Crystal record: Sc2HfTiRu2Co2 (P4mm)

Sc2HfTiRu2Co2 was built from ScHfRuCo (P4mm) by making a 1 + 1 superlattice of Hf and Ti (001) planes.

How was it computed?
r2SCAN: meta-GGA DFT (VASP), gave the structure
PBEsol: plane-wave DFT (Quantum ESPRESSO), relaxed for itself
SevenNet-l3i5: machine-learned potential, relaxed for itself

Computing times, on virtual CPUs of a shared Intel Xeon server
Method | k-points | One run
r2SCAN (VASP) | 11×11×3 | not given
r2SCAN (GPAW) | 11×11×3 | 8 min on 8 CPUs
PBEsol (Quantum ESPRESSO) | 11×11×3 | not given
TM (VASP) | 11×11×3 | not given
SevenNet-l3i5 | n/a | under 1 s on 1 CPU
PBEsol+DMFT (w2dynamics) | 12×12×4 | not given
One run is the wall time to compute the 8-atom cell from scratch, at fixed geometry with those k-points, plus any analysis of its bands, orbitals and charges, which differs between methods. DMFT's k-points and times are for primitive cells, which can have fewer atoms, and one run covers its bands and all the iterations of its loop.

r2SCAN tends to overstate a metal's moments. The spins were started parallel, and another order may lie lower.

What does the calculation predict?
Formation energy (eV/atom): r2SCAN gives −0.587, PBEsol gives −0.532, SevenNet-l3i5 gives −0.594
Spin moment per atom (μB): r2SCAN gives 0.10, PBEsol gives 0.05
Volume per atom (Å³): r2SCAN gives 15.57, PBEsol gives 14.94, SevenNet-l3i5 gives 15.58
Bulk modulus (GPa): SevenNet-l3i5 gives 162

It has no band gap in r2SCAN. Dynamical mean-field theory (PBEsol+DMFT in w2dynamics; U = 7.3 eV and J = 0.88 eV on Co d; U = 4.7 eV and J = 0.62 eV on Ru d; U = 3.7 eV and J = 0.57 eV on Ti d) describes the paramagnet at 600 K. Such results depend on U and J. The paramagnet is a Fermi liquid. It has a mass enhancement of 1.4 and no large unscreened d moment.

What is known of its stability?
At 0 K, SevenNet-l3i5 finds no imaginary vibration in a supercell of 32 atoms.

Where are the atoms?
data_Sc2HfTiRu2Co2
_symmetry_space_group_name_H-M 'P4mm'
_symmetry_Int_Tables_number 99
_cell_length_a 3.143
_cell_length_b 3.143
_cell_length_c 12.608
_cell_angle_alpha 90
_cell_angle_beta 90
_cell_angle_gamma 90
loop_
_atom_site_label
_atom_site_fract_x
_atom_site_fract_y
_atom_site_fract_z
Sc1 0 0 0.4951
Sc2 0 0 0.0041
Co1 0.5 0.5 0.1341
Co2 0.5 0.5 0.6246
Ru1 0.5 0.5 0.3613
Ru2 0.5 0.5 0.8718
Ti1 0 0 0.2476
Hf1 0 0 0.7469